CaCdI4 (C2/m)

CaCdI4 was built from CaCdCl4 (C2/m; itself made from CdCl2 by substitution) by replacing Cl by I.

The geometry is from PBE+D3(BJ) (GPAW, 550 eV cutoff) under symmetry constraints. Single-point runs followed with the hybrid HSEsol (VASP). Values from the machine-learned potential PET-OMat-S+D3(BJ) follow a separate relaxation.

Computing times, on virtual CPUs of a shared server
Method | k-points | One run
PBE+D3(BJ) (GPAW) | 7×7×4 | 3.3 min on 4 CPUs
r2SCAN (VASP) | 7×7×4 | not given
HSEsol (VASP) | 4×4×2 | not given
PET-OMat-S+D3(BJ) | n/a | under 1 s on 1 CPU
One run is the wall time to compute the 6-atom cell from scratch, at fixed geometry with those k-points, plus any analysis of its bands, orbitals and charges, which differs between methods.

Spin-orbit coupling is left out of the properties listed below, though the crystal holds I. The formation energy's elemental references include the I2 molecule.

{"space_group": "C2/m (No. 12)", "abc_angstrom": [14.052, 4.329, 7.516], "angles": [90, 100.21, 90], "sites": [["I", "4i", 0.8741, 0, 0.114], ["I", "4i", 0.6296, 0, 0.368], ["Ca", "2c", 0, 0, 0.5], ["Cd", "2b", 0, 0.5, 0]]}

Ca has 6 I at 3.10 to 3.12 Å; Cd has 6 I at 3.01 to 3.03 Å.

At 0 K, PBE+D3(BJ) finds no imaginary vibration at the zone centre.

Property | PBE+D3(BJ) | HSEsol | PET-OMat-S+D3(BJ)
Band gap (eV) | 2.34 | 3.23 | n/a
Formation energy (eV/atom) | −1.412 | n/a | −1.401
Volume per atom (Å³) | 37.50 | n/a | 37.63
Bulk modulus (GPa) | 16 | n/a | 14
Shear modulus (GPa) | 8 | n/a | 7

In PBE+D3(BJ) the gap is indirect; the valence edge is mainly I p; the conduction edge is mainly Cd s and I p. Local-orbital PBEsol+D3 in the program SIESTA disagrees on the volume per atom, giving 34.72 Å³.